Orthorhombic Zn6Te5O from first principles

This crystal was derived from ZnTe (P3121) by replacing 16.7% of the Te by Se in an ordered pattern, then replacing Se by O.

Method
r2SCAN: meta-GGA DFT (VASP), gave the structure
HSE06: hybrid DFT (VASP), at the r2SCAN geometry
PBEsol: plane-wave DFT (VASP), relaxed for itself
MACE-MPA-0: machine-learned potential, relaxed for itself

Computing times, on virtual CPUs of a shared Intel Xeon server
Method | k-points | One run
r2SCAN (VASP) | 7×7×7 | 4.6 min on 16 CPUs
PBEsol (VASP) | 7×7×7 | 2.2 min on 8 CPUs
HLE17 (VASP) | 7×7×7 | 17 min on 8 CPUs
HSE06 (VASP) | 4×4×4 | 61 min on 16 CPUs
MACE-MPA-0 | n/a | under 1 s on 1 CPU
One run is the wall time to compute the 12-atom cell from scratch, at fixed geometry with those k-points, plus any analysis of its bands, orbitals and charges, which differs between methods.

Spin-orbit coupling is left out of the properties listed below, though the crystal holds Te. The density of states is a broadened average over interpolated bands, and can be 20% or more from the value at the Fermi level itself.

Structure
Orthorhombic, I222 (No. 23), with a = 4.262 Å, b = 7.040 Å, c = 18.444 Å
Zn 4j (1/2, 0, 0.2448), 8k (0.205, 0.297, 0.0687)
O 2d (0, 1/2, 0)
Te 2b (1/2, 0, 0), 8k (0.230, 0.232, 0.3401)

Properties
Property | Method and value
Band gap (eV) | r2SCAN gives 0.03, HSE06 gives 0.38, PBEsol gives 0.00
Formation energy (eV/atom) | r2SCAN gives −0.466, PBEsol gives −0.354, MACE-MPA-0 gives −0.432
Volume per atom (Å³) | r2SCAN gives 23.06, PBEsol gives 22.43, MACE-MPA-0 gives 23.38
Bulk modulus (GPa) | MACE-MPA-0 gives 54
Density of states within 0.4 eV of E_F (states/eV per atom) | PBEsol gives 0.13

Stability
At 0 K, MACE-MPA-0 finds no imaginary vibration in a supercell of 24 atoms.